Computed properties of Zr8W (I4/mmm)

Zr8W was derived from V8W (I4/mmm) by replacing V by Zr.

The DFT code relaxed the cell in PBEsol, with the DFT code's soft PAW datasets, plane waves to 420 eV, Gaussian smearing of 0.1 eV. A copy was also relaxed with the hybrid HSE06, the machine-learned potential PET-OMAD-S and r2SCAN.

Computing times, on virtual CPUs of a shared AMD EPYC server
Method | k-points | One run
PBEsol | 11×11×11 | 1.8 min on 1 CPU
r2SCAN | 11×11×11 | 1.9 min on 1 CPU
HSE06 | 10×10×10 | 87 s on 16 CPUs
HSEsol | 10×10×10 | 81 s on 16 CPUs
PET-OMAD-S | n/a | under 1 s on 1 CPU
One run is the wall time to compute the 9-atom cell from scratch, at fixed geometry with those k-points, plus any analysis of its bands, orbitals and charges, which differs between methods.

A machine-learned potential finds that this structure, once disturbed, distorts and gains at least 14 meV per atom. PBEsol: This metal's shear constants change too much with the k-mesh or smearing to give. HSE06 tends to make a metal's bands too wide and its moments too large, so a GGA is often nearer to measurement. The density of states is a broadened average over interpolated bands, and can be 20% or more from the value at the Fermi level itself.

data_Zr8W
_symmetry_space_group_name_H-M 'I4/mmm'
_symmetry_Int_Tables_number 139
_cell_length_a 10.681
_cell_length_b 10.681
_cell_length_c 3.344
_cell_angle_alpha 90
_cell_angle_beta 90
_cell_angle_gamma 90
loop_
_atom_site_label
_atom_site_fract_x
_atom_site_fract_y
_atom_site_fract_z
Zr1 0.3464 0.3464 0
Zr2 0 0.3324 0
W1 0 0 0

Formation energy (eV/atom): PBEsol gives 0.080, HSE06 gives 0.186, PET-OMAD-S gives 0.075, r2SCAN gives 0.126
Volume per atom (Å³): PBEsol gives 21.19, HSE06 gives 22.32, PET-OMAD-S gives 21.18, r2SCAN gives 22.20
Bulk modulus (GPa): PBEsol gives 98
Density of states at E_F (states/eV per atom): PBEsol gives 1.51, HSE06 gives 1.26, r2SCAN gives 1.53
Highest phonon at Γ (cm⁻¹): PBEsol gives 187, PET-OMAD-S gives 176, r2SCAN gives 184

It has no band gap in PBEsol, and the states at the Fermi level are mainly Zr d. It has none in HSE06 or HSEsol either.

At 0 K, PBEsol finds it unstable, with imaginary vibration at the zone centre (down to 43i cm⁻¹). In PBEsol it is unstable against its elements.